Relaxed structures: MgBi2O6

The amount of Pb in MgBi2O6 was varied, by putting it in place of one Bi atom in cells of 72, 36 and 18 atoms. In each cell the atoms and the lattice relaxed.

Pb substituting for Bi in MgBi2O6 (P42/mnm), 6.25% Pb, spin-polarized, relaxed in r2SCAN:
{"group": "Fmm2", "cell": {"a": 13.703, "b": 13.731, "c": 19.535}, "sites": [["Bi", "4a", 0, 0, 0.3333], ["Bi", "4a", 0, 0, 0.6664], ["Bi", "4a", 0, 0, 0.8334], ["Bi", "8b", 0.25, 0.25, 0.1663], ["Bi", "8b", 0.25, 0.25, 0.3335], ["Bi", "8c", 0, 0.2499, 0.9166], ["Bi", "8c", 0, 0.2499, 0.0839], ["Bi", "8d", 0.249, 0, 0.0833], ["Bi", "8d", 0.2497, 0, 0.4165], ["Mg", "4a", 0, 0, 0.5002], ["Mg", "4a", 0, 0, 0.9999], ["Mg", "8b", 0.25, 0.25, 0.4999], ["Mg", "8c", 0, 0.2492, 0.7499], ["Mg", "8d", 0.2498, 0, 0.2503], ["O", "8c", 0, 0.152, 0.9997], ["O", "8c", 0, 0.152, 0.5003], ["O", "8c", 0, 0.1522, 0.6671], ["O", "8c", 0, 0.1535, 0.833], ["O", "8c", 0, 0.1544, 0.3331], ["O", "8c", 0, 0.1571, 0.1672], ["O", "8d", 0.096, 0, 0.4174], ["O", "8d", 0.0964, 0, 0.917], ["O", "8d", 0.097, 0, 0.5827], ["O", "8d", 0.0979, 0, 0.0801], ["O", "8d", 0.0984, 0, 0.7502], ["O", "8d", 0.0997, 0, 0.2528], ["O", "16e", 0.1519, 0.2493, 0.7501], ["O", "16e", 0.1538, 0.25, 0.9172], ["O", "16e", 0.154, 0.2491, 0.5826], ["O", "16e", 0.2487, 0.0985, 0.4995], ["O", "16e", 0.2493, 0.0966, 0.8331], ["O", "16e", 0.2496, 0.0964, 0.1673], ["Pb", "4a", 0, 0, 0.1663]]}

Pb substituting for Bi in MgBi2O6 (P42/mnm), 6.25% Pb, spin-polarized, relaxed in PBEsol:
{"group": "Fmm2", "cell": {"a": 13.728, "b": 13.756, "c": 19.629}, "sites": [["Bi", "4a", 0, 0, 0.333], ["Bi", "4a", 0, 0, 0.6665], ["Bi", "4a", 0, 0, 0.8333], ["Bi", "8b", 0.25, 0.25, 0.1664], ["Bi", "8b", 0.25, 0.25, 0.3335], ["Bi", "8c", 0, 0.2497, 0.0839], ["Bi", "8c", 0, 0.25, 0.9166], ["Bi", "8d", 0.2489, 0, 0.0832], ["Bi", "8d", 0.2496, 0, 0.4166], ["Mg", "4a", 0, 0, 0.5002], ["Mg", "4a", 0, 0, 0.9999], ["Mg", "8b", 0.25, 0.25, 0.4999], ["Mg", "8c", 0, 0.2493, 0.7499], ["Mg", "8d", 0.2496, 0, 0.2503], ["O", "8c", 0, 0.1517, 0.9998], ["O", "8c", 0, 0.1518, 0.5004], ["O", "8c", 0, 0.1526, 0.6674], ["O", "8c", 0, 0.1538, 0.8327], ["O", "8c", 0, 0.1548, 0.3328], ["O", "8c", 0, 0.1573, 0.1675], ["O", "8d", 0.0956, 0, 0.4176], ["O", "8d", 0.0961, 0, 0.9173], ["O", "8d", 0.0966, 0, 0.5825], ["O", "8d", 0.0974, 0, 0.08], ["O", "8d", 0.0987, 0, 0.7501], ["O", "8d", 0.0999, 0, 0.2526], ["O", "16e", 0.1516, 0.2493, 0.7501], ["O", "16e", 0.1541, 0.25, 0.4175], ["O", "16e", 0.1543, 0.2491, 0.5823], ["O", "16e", 0.2487, 0.0987, 0.4995], ["O", "16e", 0.2492, 0.0962, 0.8328], ["O", "16e", 0.2497, 0.0961, 0.1676], ["Pb", "4a", 0, 0, 0.1665]]}

Pb substituting for Bi in MgBi2O6 (P42/mnm), 6.25% Pb, spin-polarized, relaxed in r2SCAN+rVV10:
{"group": "Fmm2", "cell": {"a": 13.646, "b": 13.672, "c": 19.511}, "sites": [["Bi", "4a", 0, 0, 0.3332], ["Bi", "4a", 0, 0, 0.6665], ["Bi", "4a", 0, 0, 0.8333], ["Bi", "8b", 0.25, 0.25, 0.1664], ["Bi", "8b", 0.25, 0.25, 0.3334], ["Bi", "8c", 0, 0.2498, 0.0839], ["Bi", "8c", 0, 0.2499, 0.9167], ["Bi", "8d", 0.2491, 0, 0.0832], ["Bi", "8d", 0.2497, 0, 0.4166], ["Mg", "4a", 0, 0, 0.5002], ["Mg", "4a", 0, 0, 0.9998], ["Mg", "8b", 0.25, 0.25, 0.4999], ["Mg", "8c", 0, 0.2492, 0.7499], ["Mg", "8d", 0.2498, 0, 0.2503], ["O", "8c", 0, 0.1517, 0.9997], ["O", "8c", 0, 0.1517, 0.5003], ["O", "8c", 0, 0.1523, 0.6672], ["O", "8c", 0, 0.1535, 0.8329], ["O", "8c", 0, 0.1544, 0.333], ["O", "8c", 0, 0.1571, 0.1674], ["O", "8d", 0.0959, 0, 0.4175], ["O", "8d", 0.0964, 0, 0.9171], ["O", "8d", 0.0969, 0, 0.5826], ["O", "8d", 0.0978, 0, 0.08], ["O", "8d", 0.0987, 0, 0.7502], ["O", "8d", 0.1, 0, 0.2528], ["O", "16e", 0.1515, 0.2493, 0.7501], ["O", "16e", 0.1538, 0.25, 0.9173], ["O", "16e", 0.154, 0.2491, 0.5825], ["O", "16e", 0.2487, 0.0988, 0.4995], ["O", "16e", 0.2492, 0.0965, 0.833], ["O", "16e", 0.2496, 0.0964, 0.1674], ["Pb", "4a", 0, 0, 0.1664]]}

Pb substituting for Bi in MgBi2O6 (P42/mnm), 12.5% Pb, relaxed in r2SCAN:
36
Lattice="4.865 4.865 0 4.8462 -4.8462 0 0.0094 4.8556 -9.7769" pbc="T T T"
Mg 4.856 0.009 -9.774
O 6.336 1.49 -9.771
O 8.24 3.394 -9.771
O 3.899 0.966 -8.212
Bi 2.433 2.433 -8.157
O 0.966 3.899 -8.212
O 5.793 3.937 -8.164
O 3.937 5.793 -8.164
Bi 7.288 2.442 -8.126
Pb 4.856 0.009 -6.522
O 6.368 1.522 -6.51
O 3.371 3.371 -6.505
O 8.208 3.362 -6.51
Bi 4.865 4.865 -6.526
O 6.359 6.359 -6.505
Mg 2.433 2.433 -4.875
Mg 7.288 2.442 -4.898
O 5.815 3.915 -4.886
O 3.915 5.815 -4.886
O 5.825 -0.96 -4.829
O 3.886 0.979 -4.829
O 3.357 -1.49 -3.267
Bi 4.856 0.009 -3.264
O 1.491 1.491 -3.252
O 6.355 1.508 -3.267
O 3.374 3.374 -3.252
Bi 4.865 4.865 -3.254
O 5.789 -0.924 -1.615
O 3.923 0.942 -1.615
O 8.78 0.95 -1.623
Bi 2.433 2.432 -1.624
Bi 7.288 2.442 -1.64
O 5.796 3.934 -1.623
O 3.382 -1.464 -0.024
Mg 4.856 0.009 -0.006
O 6.329 1.483 -0.024

Pb substituting for Bi in MgBi2O6 (P42/mnm), 12.5% Pb, relaxed in PBEsol:
36
Lattice="4.8727 4.8727 0 4.854 -4.854 0 0.0093 4.8633 -9.8153" pbc="T T T"
Mg 4.863 0.009 -9.812
O 6.343 1.489 -9.808
O 8.256 3.402 -9.808
O 3.91 0.962 -8.247
Bi 2.436 2.436 -8.19
Bi 7.3 2.446 -8.158
O 0.962 3.91 -8.247
O 5.799 3.947 -8.202
O 3.947 5.799 -8.202
Bi 4.873 4.873 -6.551
Pb 4.863 0.009 -6.546
O 6.38 1.526 -6.53
O 3.373 3.373 -6.525
O 8.219 3.365 -6.53
O 6.373 6.373 -6.525
O 5.835 -0.963 -4.852
O 3.891 0.981 -4.852
Mg 2.436 2.436 -4.894
Mg 7.3 2.446 -4.917
O 5.827 3.919 -4.906
O 3.919 5.827 -4.906
O 3.359 -1.495 -3.286
Bi 4.863 0.009 -3.279
O 1.497 1.497 -3.271
O 6.368 1.514 -3.286
O 3.376 3.376 -3.271
Bi 4.873 4.873 -3.267
O 5.794 -0.922 -1.617
O 3.932 0.94 -1.617
O 8.797 0.948 -1.623
Bi 2.436 2.436 -1.629
Bi 7.3 2.446 -1.645
O 5.802 3.943 -1.623
O 3.39 -1.464 -0.023
Mg 4.863 0.009 -0.006
O 6.337 1.483 -0.023

Pb substituting for Bi in MgBi2O6 (P42/mnm), 12.5% Pb, relaxed in r2SCAN+rVV10:
36
Lattice="4.8444 4.8444 0 4.8266 -4.8266 0 0.0089 4.8355 -9.764" pbc="T T T"
Mg 4.836 0.009 -9.762
O 6.306 1.48 -9.758
O 8.209 3.383 -9.758
O 3.884 0.961 -8.204
O 0.961 3.884 -8.204
O 5.768 3.921 -8.156
O 3.921 5.768 -8.156
Bi 2.422 2.422 -8.147
Bi 7.258 2.431 -8.116
Pb 4.836 0.009 -6.512
O 6.341 1.515 -6.499
O 8.174 3.348 -6.499
O 3.356 3.356 -6.493
Bi 4.844 4.844 -6.516
O 6.333 6.332 -6.493
Mg 2.422 2.422 -4.868
Mg 7.258 2.431 -4.891
O 5.794 3.895 -4.88
O 3.895 5.794 -4.88
O 5.804 -0.959 -4.824
O 3.867 0.977 -4.824
O 3.342 -1.484 -3.265
Bi 4.836 0.009 -3.261
O 1.485 1.485 -3.251
O 6.329 1.502 -3.265
O 3.359 3.359 -3.251
Bi 4.844 4.844 -3.251
O 5.764 -0.92 -1.611
O 3.907 0.938 -1.611
O 8.744 0.945 -1.618
Bi 2.422 2.422 -1.62
Bi 7.258 2.431 -1.636
O 5.771 3.918 -1.618
O 3.371 -1.455 -0.024
Mg 4.836 0.009 -0.006
O 6.3 1.473 -0.024

Pb substituting for Bi in MgBi2O6 (P42/mnm), 25% Pb, spin-polarized, relaxed in r2SCAN:
18
Lattice="4.8644 0.0198 0 0.0198 4.8644 0 0 0 9.8018" pbc="T T T"
O 3.915 0.969 1.562
Bi 2.442 2.442 1.642
O 0.969 3.915 1.562
Pb 0 0 3.258
O 1.52 1.52 3.278
O 3.365 3.365 3.278
Mg 2.442 2.442 4.908
O 3.898 0.986 4.961
O 0.986 3.898 4.961
Bi 0 0 6.534
O 1.5 1.5 6.542
O 3.384 3.384 6.542
O 3.934 0.951 8.179
Bi 2.442 2.442 8.167
O 0.951 3.934 8.179
Mg 0 0 9.797
O 1.483 1.483 9.786
O 3.401 3.401 9.786

Pb substituting for Bi in MgBi2O6 (P42/mnm), 25% Pb, spin-polarized, relaxed in PBEsol:
18
Lattice="4.8749 0.0205 0 0.0205 4.8749 0 0 0 9.8261" pbc="T T T"
O 3.927 0.968 1.562
Bi 2.448 2.448 1.648
O 0.968 3.927 1.562
Pb 0 0 3.267
O 1.525 1.525 3.291
O 3.371 3.371 3.291
Mg 2.448 2.448 4.917
O 3.905 0.99 4.97
O 0.99 3.905 4.97
Bi 0 0 6.546
O 1.507 1.507 6.553
O 3.389 3.389 6.553
O 3.946 0.95 8.205
Bi 2.448 2.448 8.188
O 0.95 3.946 8.205
Mg 0 0 9.822
O 1.484 1.484 9.811
O 3.411 3.411 9.811

Pb substituting for Bi in MgBi2O6 (P42/mnm), 25% Pb, spin-polarized, relaxed in r2SCAN+rVV10:
18
Lattice="4.8437 0.0188 0 0.0188 4.8437 0 0 0 9.7889" pbc="T T T"
O 3.899 0.963 1.557
Bi 2.431 2.431 1.639
O 0.963 3.899 1.557
Pb 0 0 3.255
O 1.513 1.513 3.277
O 3.35 3.35 3.277
Mg 2.431 2.431 4.902
O 3.879 0.984 4.953
O 0.984 3.879 4.953
Bi 0 0 6.523
O 1.494 1.494 6.531
O 3.368 3.368 6.531
O 3.917 0.945 8.17
Bi 2.431 2.431 8.158
O 0.945 3.917 8.17
Mg 0 0 9.783
O 1.473 1.473 9.773
O 3.389 3.389 9.773
